Relaxed structures: Zr2W2C3

One point defect at a time was put into Zr2W2C3: C vacancy (site 1 of 3); W vacancy (site 1 of 2); C interstitial. The perfect cell has 28 atoms. Its lattice was held, and the atoms relaxed.

A neutral C vacancy (site 1 of 3) in Zr2W2C3 (R3m), 28-atom cell, relaxed in r2SCAN:
{"group": "R3m", "cell": {"a": 6.331, "c": 30.694}, "sites": [["C", "3a", 0, 0, 0.0856], ["C", "3a", 0, 0, 0.9885], ["C", "9b", 0.002, 0.501, 0.0847], ["C", "9b", 0.0038, 0.5019, 0.5108], ["C", "9b", 0.1678, 0.3356, 0.3218], ["W", "3a", 0, 0, 0.2117], ["W", "3a", 0, 0, 0.6204], ["W", "9b", 0.0016, 0.5008, 0.6207], ["W", "9b", 0.0059, 0.5029, 0.2138], ["Zr", "3a", 0, 0, 0.3728], ["Zr", "3a", 0, 0, 0.7961], ["Zr", "9b", 0.0014, 0.5007, 0.372], ["Zr", "9b", 0.0056, 0.5028, 0.7947]]}

A neutral C vacancy (site 1 of 3) in Zr2W2C3 (R3m), 28-atom cell, relaxed in PBEsol:
{"group": "R3m", "cell": {"a": 6.29, "c": 30.492}, "sites": [["C", "3a", 0, 0, 0.0854], ["C", "3a", 0, 0, 0.989], ["C", "9b", 0.0018, 0.5009, 0.0846], ["C", "9b", 0.0036, 0.5018, 0.5106], ["C", "9b", 0.1677, 0.3354, 0.3223], ["W", "3a", 0, 0, 0.2116], ["W", "3a", 0, 0, 0.6206], ["W", "9b", 0.0017, 0.5008, 0.6208], ["W", "9b", 0.0052, 0.5026, 0.2136], ["Zr", "3a", 0, 0, 0.3725], ["Zr", "3a", 0, 0, 0.7959], ["Zr", "9b", 0.0013, 0.5006, 0.3719], ["Zr", "9b", 0.0054, 0.5027, 0.7946]]}

A neutral W vacancy (site 1 of 2) in Zr2W2C3 (R3m), 28-atom cell, relaxed in r2SCAN:
{"group": "R3m", "cell": {"a": 6.331, "c": 30.694}, "sites": [["C", "3a", 0, 0, 0.0845], ["C", "3a", 0, 0, 0.5185], ["C", "3a", 0, 0, 0.9877], ["C", "9b", 0.0012, 0.5006, 0.0838], ["C", "9b", 0.0058, 0.5029, 0.5095], ["C", "9b", 0.0103, 0.5051, 0.988], ["W", "3a", 0, 0, 0.2146], ["W", "9b", 0.1719, 0.3438, 0.9556], ["W", "9b", 0.173, 0.346, 0.5453], ["Zr", "3a", 0, 0, 0.3757], ["Zr", "3a", 0, 0, 0.7943], ["Zr", "9b", 0.0012, 0.5006, 0.3706], ["Zr", "9b", 0.0037, 0.5018, 0.795]]}

A neutral W vacancy (site 1 of 2) in Zr2W2C3 (R3m), 28-atom cell, relaxed in PBEsol:
{"group": "R3m", "cell": {"a": 6.29, "c": 30.492}, "sites": [["C", "3a", 0, 0, 0.0842], ["C", "3a", 0, 0, 0.5162], ["C", "3a", 0, 0, 0.9881], ["C", "9b", 0.0005, 0.5003, 0.0838], ["C", "9b", 0.0056, 0.5028, 0.5097], ["C", "9b", 0.0075, 0.5037, 0.9881], ["W", "3a", 0, 0, 0.2141], ["W", "9b", 0.171, 0.342, 0.5455], ["W", "9b", 0.1715, 0.3429, 0.9558], ["Zr", "3a", 0, 0, 0.3754], ["Zr", "3a", 0, 0, 0.7946], ["Zr", "9b", 0.001, 0.5005, 0.3708], ["Zr", "9b", 0.0026, 0.5013, 0.7951]]}

A neutral C interstitial in Zr2W2C3 (R3m), 28-atom cell, relaxed in r2SCAN:
{"group": "R3m", "cell": {"a": 6.331, "c": 30.694}, "sites": [["C", "3a", 0, 0, 0.0846], ["C", "3a", 0, 0, 0.5067], ["C", "3a", 0, 0, 0.9175], ["C", "3a", 0, 0, 0.993], ["C", "9b", 0, 0.5, 0.0844], ["C", "9b", 0.1667, 0.3333, 0.3226], ["C", "9b", 0.1691, 0.3383, 0.8431], ["W", "3a", 0, 0, 0.2129], ["W", "3a", 0, 0, 0.6199], ["W", "9b", 0.008, 0.504, 0.2129], ["W", "9b", 0.1667, 0.3333, 0.9548], ["Zr", "3a", 0, 0, 0.3729], ["Zr", "3a", 0, 0, 0.7958], ["Zr", "9b", 0.0001, 0.5, 0.795], ["Zr", "9b", 0.0018, 0.5009, 0.3718]]}

A neutral C interstitial in Zr2W2C3 (R3m), 28-atom cell, relaxed in PBEsol:
{"group": "R3m", "cell": {"a": 6.29, "c": 30.492}, "sites": [["C", "3a", 0, 0, 0.0844], ["C", "3a", 0, 0, 0.5067], ["C", "3a", 0, 0, 0.9176], ["C", "3a", 0, 0, 0.993], ["C", "9b", 0.1667, 0.3334, 0.4177], ["C", "9b", 0.1668, 0.3337, 0.323], ["C", "9b", 0.1689, 0.3378, 0.8429], ["W", "3a", 0, 0, 0.2129], ["W", "3a", 0, 0, 0.6203], ["W", "9b", 0.0065, 0.5033, 0.2126], ["W", "9b", 0.167, 0.3341, 0.955], ["Zr", "3a", 0, 0, 0.3727], ["Zr", "3a", 0, 0, 0.7956], ["Zr", "9b", 0, 0.5, 0.7949], ["Zr", "9b", 0.0017, 0.5008, 0.3718]]}
